Relaxed structures from a DFT study of SiGe (F-43m) with Ga on 3.7% of the Ge sites (8.7×10²⁰ cm⁻³); ordered alloy, periodic array of neutral dopants, at the undoped r2SCAN lattice

They can include metastable forms, forms that only their symmetry keeps from distorting, and reference structures, such as a clean host or a free molecule. Many lattices were held, and may come from another functional.

A doped cell (GaGe26Si27), relaxed in r2SCAN on the undoped crystal's lattice:
{"group": "F-43m", "cell": {"a": 16.64}, "sites": [["Ga", "4a", 0, 0, 0], ["Ge", "16e", 0.1665, 0.1665, 0.3335], ["Ge", "16e", 0.1667, 0.1667, 0.6667], ["Ge", "24f", 0, 0, 0.3331], ["Ge", "48h", 0.0009, 0.1664, 0.8336], ["Si", "4c", 0.25, 0.25, 0.25], ["Si", "16e", 0.0826, 0.0826, 0.9174], ["Si", "16e", 0.0833, 0.0833, 0.5833], ["Si", "24g", 0.083, 0.25, 0.75], ["Si", "48h", 0.0834, 0.0834, 0.2495]]}
